Computed properties of Ca2AlNbO6 (P4/mmm)

This crystal was derived from Sr2RuNbO6 (P4/mmm; itself made from SrRuO3 by substitution) by replacing Ru by Al, then replacing Sr by Ca.

How was it computed?
The geometry is from PBE (VASP, 520 eV cutoff) under symmetry constraints. Single-point runs followed with r2SCAN (VASP). Values from the machine-learned potential MACE-MPA-0 follow a separate relaxation.

Computing times, on virtual CPUs of a shared server
Method | k-points | One run
PBE (VASP) | 7×7×4 | 1.9 min on 1 CPU
r2SCAN (VASP) | 7×7×4 | 4.9 min on 1 CPU
MACE-MPA-0 | n/a | under 1 s on 1 CPU
One run is the wall time to compute the 10-atom cell from scratch, at fixed geometry with those k-points, plus any analysis of its bands, orbitals and charges, which differs between methods.

A machine-learned potential finds that this structure, once disturbed, distorts and gains at least 64 meV per atom.

What does the calculation predict?
Property | Method and value
Band gap (eV) | PBE gives 1.10, r2SCAN gives 1.36
Formation energy (eV/atom) | PBE gives −2.944, MACE-MPA-0 gives −3.025
Volume per atom (Å³) | PBE gives 11.81, MACE-MPA-0 gives 11.99
Bulk modulus (GPa) | MACE-MPA-0 gives 180

In PBE the gap is indirect; the valence edge is mainly O p; the conduction edge is mainly Nb d.

What has been measured?
A sample of this composition has been made, with a cell that fits P21/c (Barnes et al., 2006).

What is known of its stability?
At 0 K, MACE-MPA-0 finds it unstable, with imaginary vibration at the zone centre (down to 72i cm⁻¹).

Where are the atoms?
The crystal is tetragonal (P4/mmm). Its primitive cell in extended XYZ format, in Å:
10
Lattice="-3.9015 0 0 0 -3.9015 0 0 0 7.7564" pbc="T T T"
O -1.951 0 0
O 0 0 1.911
O 0 -1.951 0
O -1.951 0 3.878
O 0 0 5.845
O 0 -1.951 3.878
Ca -1.951 -1.951 1.597
Ca -1.951 -1.951 6.16
Nb 0 0 3.878
Al 0 0 0

Nb has 6 O at 1.95 to 1.97 Å.